Relaxed structures: CdZnSi2P4

In CdZnSi2P4, a fraction x of the P atoms was replaced by Sb. Every composition used one cell of 8 atoms with 4 of these sites, and the atoms and the lattice relaxed.

CdZnSi2P4 (I-4), relaxed in HSE06 (our DFT code):
{"group": "I-4", "cell": {"a": 5.541, "c": 10.505}, "sites": [["Cd", "2a", 0, 0, 0], ["P", "8g", 0.2166, 0.2395, 0.37], ["Si", "2b", 0, 0, 0.5], ["Si", "2c", 0, 0.5, 0.25], ["Zn", "2d", 0, 0.5, 0.75]]}

CdZnSi2P4 (I-4), relaxed in AM05 (VASP):
{"group": "I-4", "cell": {"a": 5.499, "c": 10.514}, "sites": [["Cd", "2a", 0, 0, 0], ["P", "8g", 0.2205, 0.2384, 0.3696], ["Si", "2b", 0, 0, 0.5], ["Si", "2c", 0, 0.5, 0.25], ["Zn", "2d", 0, 0.5, 0.75]]}

CdZnSi2P4 (I-4), relaxed in r2SCAN+SOC (our DFT code):
{"group": "I-4", "cell": {"a": 5.525, "c": 10.516}, "sites": [["Cd", "2a", 0, 0, 0], ["P", "8g", 0.2185, 0.2385, 0.3697], ["Si", "2b", 0, 0, 0.5], ["Si", "2c", 0, 0.5, 0.25], ["Zn", "2d", 0, 0.5, 0.75]]}

CdZnSi2P4 (I-4), relaxed in SCAN+rVV10 (VASP):
{"group": "I-4", "cell": {"a": 5.494, "c": 10.489}, "sites": [["Cd", "2a", 0, 0, 0], ["P", "8g", 0.219, 0.2381, 0.3695], ["Si", "2b", 0, 0, 0.5], ["Si", "2c", 0, 0.5, 0.25], ["Zn", "2d", 0, 0.5, 0.75]]}

CdZnSi2P4 (I-4), relaxed in LDA (CP2K):
{"group": "I-4", "cell": {"a": 5.451, "c": 10.444}, "sites": [["Cd", "2a", 0, 0, 0], ["P", "8g", 0.2213, 0.238, 0.3695], ["Si", "2b", 0, 0, 0.5], ["Si", "2c", 0, 0.5, 0.25], ["Zn", "2d", 0, 0.5, 0.75]]}

CdZnSi2SbP3 (P1), relaxed in PBEsol (our DFT code):
8
Lattice="-2.7802 2.7895 5.3742 2.9021 -2.8186 5.4536 2.7936 2.8321 -5.3896" pbc="T T T"
P 1.582 1.515 -1.395
P 1.511 4.094 1.425
Zn 2.757 -0.118 2.843
Si 0.129 2.901 2.764
P 1.29 1.371 4.024
Si -0.03 0.085 5.346
Cd -2.65 2.667 5.257
Sb 1.438 -1.33 6.838

CdZnSi2SbP3 (P1), relaxed in r2SCAN (our DFT code):
8
Lattice="-2.798 2.8069 5.3852 2.9247 -2.8381 5.4677 2.8112 2.8513 -5.4016" pbc="T T T"
P 1.606 1.523 -1.396
P 1.523 4.104 1.431
Zn 2.783 -0.113 2.84
Si 0.13 2.919 2.773
P 1.283 1.377 4.034
Cd -2.672 2.683 5.274
Si -0.028 0.081 5.357
Sb 1.453 -1.323 6.852

CdZnSi2SbP3 (P1), relaxed in r2SCAN+SOC (our DFT code):
8
Lattice="-2.7969 2.8064 5.3853 2.9239 -2.8374 5.468 2.8101 2.8508 -5.4016" pbc="T T T"
P 1.605 1.522 -1.396
P 1.523 4.104 1.431
Zn 2.783 -0.113 2.84
Si 0.131 2.918 2.774
P 1.283 1.377 4.034
Cd -2.671 2.682 5.275
Si -0.028 0.082 5.357
Sb 1.453 -1.322 6.852

CdZnSi2SbP3 (P1), relaxed in LDA (CP2K):
8
Lattice="-2.7592 2.7694 5.3441 2.878 -2.7986 5.422 2.7722 2.8117 -5.3595" pbc="T T T"
P 1.569 1.505 -1.39
P 1.501 4.062 1.417
Si 0.127 2.877 2.747
Zn 2.739 -0.117 2.823
P 1.282 1.356 3.998
Cd -2.638 2.657 5.237
Si -0.029 0.083 5.316
Sb 1.422 -1.321 6.8

CdZnSi2Sb2P2 (C2), relaxed in PBEsol (our DFT code):
{"group": "C2", "cell": {"a": 8.171, "b": 11.291, "c": 5.727, "beta": 133.96}, "sites": [["Cd", "2a", 0, 0.9781, 0], ["P", "4c", 0.2153, 0.3708, 0.4536], ["Sb", "4c", 0.2404, 0.6304, 0.9991], ["Si", "2a", 0, 0.4874, 0], ["Si", "2b", 0, 0.2622, 0.5], ["Zn", "2b", 0, 0.7699, 0.5]]}

CdZnSi2Sb2P2 (C2), relaxed in r2SCAN (our DFT code):
{"group": "C2", "cell": {"a": 8.234, "b": 11.311, "c": 5.772, "beta": 133.96}, "sites": [["Cd", "2a", 0, 0.9794, 0], ["P", "4c", 0.2129, 0.371, 0.4513], ["Sb", "4c", 0.2406, 0.6304, 0.0029], ["Si", "2a", 0, 0.4868, 0], ["Si", "2b", 0, 0.263, 0.5], ["Zn", "2b", 0, 0.768, 0.5]]}

CdZnSi2Sb2P2 (C2), relaxed in AM05 (VASP):
{"group": "C2", "cell": {"a": 8.195, "b": 11.311, "c": 5.744, "beta": 133.98}, "sites": [["Cd", "2a", 0, 0.9791, 0], ["P", "4c", 0.2149, 0.3708, 0.4533], ["Sb", "4c", 0.2404, 0.6303, 0.9998], ["Si", "2a", 0, 0.4867, 0], ["Si", "2b", 0, 0.2628, 0.5], ["Zn", "2b", 0, 0.7691, 0.5]]}

CdZnSi2Sb2P2 (C2), relaxed in r2SCAN+SOC (our DFT code):
{"group": "C2", "cell": {"a": 8.232, "b": 11.313, "c": 5.771, "beta": 133.97}, "sites": [["Cd", "2a", 0, 0.9795, 0], ["P", "4c", 0.2131, 0.371, 0.4515], ["Sb", "4c", 0.2406, 0.6304, 0.0029], ["Si", "2a", 0, 0.4868, 0], ["Si", "2b", 0, 0.263, 0.5], ["Zn", "2b", 0, 0.768, 0.5]]}

CdZnSi2Sb2P2 (C2), relaxed in SCAN+rVV10 (VASP):
{"group": "C2", "cell": {"a": 8.175, "b": 11.274, "c": 5.734, "beta": 133.99}, "sites": [["Cd", "2a", 0, 0.9815, 0], ["P", "4c", 0.2145, 0.3708, 0.4527], ["Sb", "4c", 0.2404, 0.6303, 0.0013], ["Si", "2a", 0, 0.4862, 0], ["Si", "2b", 0, 0.2636, 0.5], ["Zn", "2b", 0, 0.7664, 0.5]]}

CdZnSi2Sb2P2 (C2), relaxed in LDA (CP2K):
{"group": "C2", "cell": {"a": 8.119, "b": 11.206, "c": 5.693, "beta": 134.04}, "sites": [["Cd", "2a", 0, 0.9799, 0], ["P", "4c", 0.216, 0.3706, 0.454], ["Sb", "4c", 0.2398, 0.6303, 0.9992], ["Si", "2a", 0, 0.4872, 0], ["Si", "2b", 0, 0.2621, 0.5], ["Zn", "2b", 0, 0.769, 0.5]]}

CdZnSi2Sb3P (P1), relaxed in PBEsol (our DFT code):
8
Lattice="-2.919 3.002 5.7454 3.046 -3.0344 5.8294 2.9079 3.0233 -5.7624" pbc="T T T"
Sb 1.534 1.599 -1.486
P 1.559 4.355 1.504
Zn 2.869 -0.161 2.815
Si 0.138 3.117 2.812
Sb 1.465 1.466 4.294
Si -0.041 0.102 5.861
Cd -2.778 2.874 5.868
Sb 1.503 -1.392 7.302

CdZnSi2Sb3P (P1), relaxed in r2SCAN (our DFT code):
8
Lattice="-2.9415 3.022 5.7683 3.0649 -3.0566 5.8512 2.9289 3.044 -5.7863" pbc="T T T"
Sb 1.558 1.605 -1.493
P 1.57 4.373 1.512
Zn 2.894 -0.157 2.833
Si 0.139 3.138 2.819
Sb 1.454 1.471 4.309
Si -0.047 0.1 5.887
Cd -2.805 2.892 5.885
Sb 1.513 -1.389 7.325

CdZnSi2Sb3P (P1), relaxed in r2SCAN+SOC (our DFT code):
8
Lattice="-2.9413 3.0209 5.7689 3.0645 -3.0555 5.8519 2.9286 3.0429 -5.787" pbc="T T T"
Sb 1.557 1.605 -1.493
P 1.57 4.372 1.512
Zn 2.894 -0.156 2.833
Si 0.139 3.137 2.82
Sb 1.454 1.47 4.31
Si -0.047 0.1 5.888
Cd -2.805 2.89 5.885
Sb 1.513 -1.39 7.325

CdZnSi2Sb3P (P1), relaxed in LDA (CP2K):
8
Lattice="-2.8962 2.9776 5.7092 3.0217 -3.0075 5.7912 2.8864 2.9978 -5.7249" pbc="T T T"
Sb 1.524 1.586 -1.476
P 1.549 4.324 1.497
Zn 2.854 -0.157 2.801
Si 0.137 3.089 2.796
Sb 1.455 1.449 4.265
Si -0.04 0.101 5.823
Cd -2.765 2.856 5.822
Sb 1.489 -1.382 7.257

CdZnSi2Sb4 (I-4), relaxed in PBEsol (our DFT code):
{"group": "I-4", "cell": {"a": 6.157, "c": 11.982}, "sites": [["Cd", "2a", 0, 0, 0], ["Sb", "8g", 0.235, 0.2401, 0.3708], ["Si", "2b", 0, 0, 0.5], ["Si", "2c", 0, 0.5, 0.25], ["Zn", "2d", 0, 0.5, 0.75]]}

CdZnSi2Sb4 (I-4), relaxed in r2SCAN (our DFT code):
{"group": "I-4", "cell": {"a": 6.198, "c": 12.034}, "sites": [["Cd", "2a", 0, 0, 0], ["Sb", "8g", 0.2331, 0.24, 0.3708], ["Si", "2b", 0, 0, 0.5], ["Si", "2c", 0, 0.5, 0.25], ["Zn", "2d", 0, 0.5, 0.75]]}

CdZnSi2Sb4 (I-4), relaxed in AM05 (VASP):
{"group": "I-4", "cell": {"a": 6.176, "c": 12.024}, "sites": [["Cd", "2a", 0, 0, 0], ["Sb", "8g", 0.2351, 0.2402, 0.3708], ["Si", "2b", 0, 0, 0.5], ["Si", "2c", 0, 0.5, 0.25], ["Zn", "2d", 0, 0.5, 0.75]]}

CdZnSi2Sb4 (I-4), relaxed in r2SCAN+SOC (our DFT code):
{"group": "I-4", "cell": {"a": 6.196, "c": 12.037}, "sites": [["Cd", "2a", 0, 0, 0], ["Sb", "8g", 0.2332, 0.24, 0.3708], ["Si", "2b", 0, 0, 0.5], ["Si", "2c", 0, 0.5, 0.25], ["Zn", "2d", 0, 0.5, 0.75]]}

CdZnSi2Sb4 (I-4), relaxed in SCAN+rVV10 (VASP):
{"group": "I-4", "cell": {"a": 6.142, "c": 11.989}, "sites": [["Cd", "2a", 0, 0, 0], ["Sb", "8g", 0.2364, 0.2401, 0.3709], ["Si", "2b", 0, 0, 0.5], ["Si", "2c", 0, 0.5, 0.25], ["Zn", "2d", 0, 0.5, 0.75]]}

CdZnSi2Sb4 (I-4), relaxed in LDA (CP2K):
{"group": "I-4", "cell": {"a": 6.107, "c": 11.899}, "sites": [["Cd", "2a", 0, 0, 0], ["Sb", "8g", 0.2355, 0.2398, 0.3707], ["Si", "2b", 0, 0, 0.5], ["Si", "2c", 0, 0.5, 0.25], ["Zn", "2d", 0, 0.5, 0.75]]}
